Crystal record: Ca2Pd2Au3 (C2/m)

The starting structure is a calculated one from the Alexandria database (agm003312859).

How was it computed?
The geometry is from r2SCAN (our DFT code, 500 eV cutoff) under symmetry constraints. Values from PBEsol (our DFT code) and the machine-learned potential SevenNet-l3i5 follow a separate relaxation.

Computing times, on virtual CPUs of a shared Intel Xeon server
Method | k-points | One run
r2SCAN (our DFT code) | 10×10×6 | 2.8 min on 2 CPUs
r2SCAN (VASP) | 10×10×6 | not given
PBEsol (our DFT code) | 10×10×6 | 1.9 min on 2 CPUs
r2SCAN+SOC (our DFT code) | 10×10×6 | 3 min on 4 CPUs
OFR2 (VASP) | 10×10×6 | not given
HSE06 (our DFT code) | 10×10×6 | 2 min on 12 CPUs
HISS (our DFT code) | 10×10×6 | 3.1 min on 12 CPUs
SevenNet-l3i5 | n/a | under 1 s on 1 CPU
One run is the wall time to compute the 7-atom cell from scratch, at fixed geometry with those k-points, plus any analysis of its bands, orbitals and charges, which differs between methods.

The density of states is a broadened average over interpolated bands, and can be 20% or more from the value at the Fermi level itself.

What does the calculation predict?
Property | Method and value
Formation energy (eV/atom) | r2SCAN gives −0.689, PBEsol gives −0.626, SevenNet-l3i5 gives −0.657
Volume per atom (Å³) | r2SCAN gives 20.24, PBEsol gives 19.72, SevenNet-l3i5 gives 20.95
Bulk modulus (GPa) | PBEsol gives 95, SevenNet-l3i5 gives 78
Density of states at E_F (states/eV per atom) | r2SCAN gives 0.32, PBEsol gives 0.34

It has no band gap in r2SCAN. It has none in HSE06 or HISS either.

What is known of its stability?
At 0 K, PBEsol finds no imaginary vibration at the zone centre.

Where are the atoms?
The crystal is monoclinic (C2/m). Its primitive cell in JSON:
{"lattice_angstrom": [[4.8799, -2.2395, -0.0201], [4.8799, 2.2395, -0.0201], [-2.6485, 0.0, 6.4925]], "species": ["Ca", "Ca", "Pd", "Pd", "Au", "Au", "Au"], "fractional": [[0.3582, 0.3582, 0.2341], [0.6418, 0.6418, 0.7659], [0.3606, 0.3606, 0.8027], [0.6394, 0.6394, 0.1973], [0.0, 0.0, 0.0], [0.1223, 0.1223, 0.4384], [0.8777, 0.8777, 0.5616]]}